Relaxed structures: Mg6CdFeO8

Biaxial strain was applied to Mg6CdFeO8 in the (001) plane. Positive strain is tensile. The atoms and the rest of the lattice relaxed, so that the only stress is the imposed one.

Mg6CdFeO8 (P4/mmm), spin-polarized, relaxed in PBE (VASP):
{"group": "P4/mmm", "cell": {"a": 4.38, "c": 8.656}, "sites": [["Cd", "1b", 0, 0, 0.5], ["Fe", "1a", 0, 0, 0], ["Mg", "1c", 0.5, 0.5, 0], ["Mg", "1d", 0.5, 0.5, 0.5], ["Mg", "4i", 0, 0.5, 0.2431], ["O", "2e", 0, 0.5, 0.5], ["O", "2f", 0, 0.5, 0], ["O", "2g", 0, 0, 0.2344], ["O", "2h", 0.5, 0.5, 0.2502]]}

Mg6CdFeO8 (P4/mmm), -0.5% biaxial strain in the (001) plane, spin-polarized, relaxed in PBE (VASP):
{"group": "P4/mmm", "cell": {"a": 4.358, "c": 8.696}, "sites": [["Cd", "1b", 0, 0, 0.5], ["Fe", "1a", 0, 0, 0], ["Mg", "1c", 0.5, 0.5, 0], ["Mg", "1d", 0.5, 0.5, 0.5], ["Mg", "4i", 0, 0.5, 0.2431], ["O", "2e", 0, 0.5, 0.5], ["O", "2f", 0, 0.5, 0], ["O", "2g", 0, 0, 0.2348], ["O", "2h", 0.5, 0.5, 0.25]]}

Mg6CdFeO8 (P4/mmm), +0.5% biaxial strain in the (001) plane, spin-polarized, relaxed in PBE (VASP):
{"group": "P4/mmm", "cell": {"a": 4.402, "c": 8.619}, "sites": [["Cd", "1b", 0, 0, 0.5], ["Fe", "1a", 0, 0, 0], ["Mg", "1c", 0.5, 0.5, 0], ["Mg", "1d", 0.5, 0.5, 0.5], ["Mg", "4i", 0, 0.5, 0.2432], ["O", "2e", 0, 0.5, 0.5], ["O", "2f", 0, 0.5, 0], ["O", "2g", 0, 0, 0.234], ["O", "2h", 0.5, 0.5, 0.2503]]}

Mg6CdFeO8 (P4/mmm), +1% biaxial strain in the (001) plane, spin-polarized, relaxed in PBE (VASP):
{"group": "P4/mmm", "cell": {"a": 4.424, "c": 8.584}, "sites": [["Cd", "1b", 0, 0, 0.5], ["Fe", "1a", 0, 0, 0], ["Mg", "1c", 0.5, 0.5, 0], ["Mg", "1d", 0.5, 0.5, 0.5], ["Mg", "4i", 0, 0.5, 0.2433], ["O", "2e", 0, 0.5, 0.5], ["O", "2f", 0, 0.5, 0], ["O", "2g", 0, 0, 0.2337], ["O", "2h", 0.5, 0.5, 0.2504]]}

Mg6CdFeO8 (P4/mmm), +1% biaxial strain in the (001) plane, other dimensions held, spin-polarized, relaxed in PBE (VASP):
{"group": "P4/mmm", "cell": {"a": 4.424, "c": 8.656}, "sites": [["Cd", "1b", 0, 0, 0.5], ["Fe", "1a", 0, 0, 0], ["Mg", "1c", 0.5, 0.5, 0], ["Mg", "1d", 0.5, 0.5, 0.5], ["Mg", "4i", 0, 0.5, 0.2429], ["O", "2e", 0, 0.5, 0.5], ["O", "2f", 0, 0.5, 0], ["O", "2g", 0, 0, 0.2334], ["O", "2h", 0.5, 0.5, 0.2502]]}
